Monoclinic LuScAl2O6 from first principles

The starting structure is that of LaLuO3 (Pnma), with La replaced by Al and half of the Lu replaced by Sc in one ordered arrangement.

How was it computed?
Structure relaxed by PBEsol in a DFT program. Also run on that structure: the hybrid PBE0+D3(BJ). Relaxed separately: the machine-learned potential SevenNet-0+D3(BJ).

Computing times, on virtual CPUs of a shared Intel Xeon (Granite Rapids) server
Method | k-points | One run
PBEsol | 5×4×3 | 2.1 min on 1 CPU
r2SCAN+D3(BJ) | 5×4×3 | 2.4 min on 2 CPUs
PBE0+D3(BJ) | 3×2×2 | 2 min on 2 CPUs
SevenNet-0+D3(BJ) | n/a | under 1 s on 1 CPU
One run is the wall time to compute the 20-atom cell from scratch, at fixed geometry with those k-points, plus any analysis of its bands, orbitals and charges, which differs between methods.

A machine-learned potential finds that this structure, once disturbed, distorts and gains at least 198 meV per atom.

What does the calculation predict?
Property | Method and value
Band gap (eV) | PBEsol gives 3.08, PBE0+D3(BJ) gives 5.57
Formation energy (eV/atom) | PBEsol gives −3.130, SevenNet-0+D3(BJ) gives −3.242
Volume per atom (Å³) | PBEsol gives 11.02, SevenNet-0+D3(BJ) gives 11.05
Bulk modulus (GPa) | SevenNet-0+D3(BJ) gives 151

In PBEsol the gap is direct; the valence edge is mainly O p.

What is known of its stability?
At 0 K, PBEsol finds it unstable, with imaginary vibration at the zone centre (down to 114i cm⁻¹).

Where are the atoms?
The crystal is monoclinic (P21/c). Its primitive cell in fractional coordinates:
a, b, c = 5.158, 5.173, 9.822 Å; α, β, γ = 90°, 122.79°, 90°
O 0.5696 0.6434 0.9148
O 0.7713 0.1588 0.908
O 0.4304 0.3566 0.0852
O 0.2287 0.6588 0.592
O 0.5696 0.8566 0.4148
O 0.4304 0.1434 0.5852
O 0.9077 0.6686 0.756
O 0.2287 0.8412 0.092
O 0.7713 0.3412 0.408
O 0.9077 0.8314 0.256
O 0.0923 0.1686 0.744
O 0.0923 0.3314 0.244
Al 0.2285 0.9938 0.2522
Al 0.2285 0.5062 0.7522
Al 0.7715 0.0062 0.7478
Al 0.7715 0.4938 0.2478
Sc 0 0 0.5
Sc 0 0.5 0
Lu 0.5 0 0
Lu 0.5 0.5 0.5